Crystal record: RbVFeF7 (Cmcm)

The starting structure is that of RbCdZrF7 (Cmcm), with Zr replaced by V, and Cd replaced by Fe.

Method
VASP relaxed the atoms and the lattice in PBE+U, with PBE PAW potentials (F, V_pv, Fe_pv, Rb_sv), a 520 eV cutoff, Gaussian smearing of 0.05 eV, U = 3.25 eV on V d, U = 5.3 eV on Fe d and 4×4×3 k-points along the computed cell's own vectors. r2SCAN was run once at that geometry, with no U, from the same starting spins. The spins are collinear and spin–orbit coupling is left out, so no moment has an orbital part. An atom's moment is the part within a sphere round it, so the atoms' moments needn't add up to the cell's. In a test, such moments on V to Ni lay typically 0.2 to 0.4 μB from measured ordered moments. In a test, a search of spin orders like the one below ended with antiparallel spins for three in four known antiferromagnets, and with parallel ones for seven in eight ferromagnets.

Computing times, on virtual CPUs of a shared server
Method | k-points | Work | Runs | Total CPU time
PBE+U (VASP) | 4×4×3 | 1 cell of 20 atoms, relaxed | 5 | 7.7 h
r2SCAN (VASP) | 4×4×3 | 1 cell of 20 atoms, fixed geometry | 1 | 1.8 h
A total includes any relaxation, mostly from another method's geometry, and further runs for band edges, spin states, other properties or references, whose cells and meshes can differ.

A machine-learned potential finds that the relaxed structure, once disturbed, distorts and gains about 14 meV per atom or more. The PBE+U formation energy is against the pure elements, each relaxed by the same method but with no U on V or Fe. It includes the fitted corrections of Wang et al. (2021) that the Materials Project uses: −0.462 eV for each F, −1.700 eV for each V and −2.256 eV for each Fe. In a test on known compounds, such values lay typically 0.05 eV per atom from measured enthalpies, and over 0.18 in one case of ten. It doesn't show whether the crystal is stable against other compounds.

Results
Property | Method and value
Net spin moment of the 20-atom cell | PBE+U gives 10.00 μB, r2SCAN gives 11.46 μB
Formation energy | PBE+U gives −2.927 eV/atom
Volume | PBE+U gives 14.20 Å³ per atom

In PBE+U the state given has parallel spins, and a gap at the computed k-points. Its spins started with sizes of 3 μB on V and 5 μB on Fe. The crystal was first relaxed from a start with parallel spins, and two other patterns of signs were then tried at that geometry. The first state is the one given. The nearest other had antiparallel spins that don't cancel, with a net moment of 6.00 μB for this cell, and lay 4 meV per atom of Fe or V above it. So small a difference leaves the true order open. The relaxation kept the symmetry of the atoms and their starting spins. Any distortions of under 0.02 Å were then averaged out. r2SCAN reached another spin state than PBE+U did.

Structure
The crystal is orthorhombic, Cmcm (No. 63), with a = 6.435 Å, b = 10.886 Å, c = 8.110 Å. These and the sites are of the conventional cell, and the computed one has 20 atoms.

Element | Site | Position | Spin moment in PBE+U (μB) | Spin moment in r2SCAN (μB)
F | 8f | 0, 0.1959, 0.0150 | 0.02 | 0.05
F | 8g | 0.2986, 0.1402, 1/4 | 0.01 | 0.04
F | 8g | 0.1816, 0.3402, 1/4 | 0.00 | 0.04
F | 4c | 0, 0.0151, 1/4 | −0.02 | 0.00
V | 4c | 0, 0.1881, 1/4 | 1.05 | 1.36
Fe | 4c | 0, 0.1980, 3/4 | 3.79 | 3.98
Rb | 4b | 0, 1/2, 0 | 0.00 | 0.00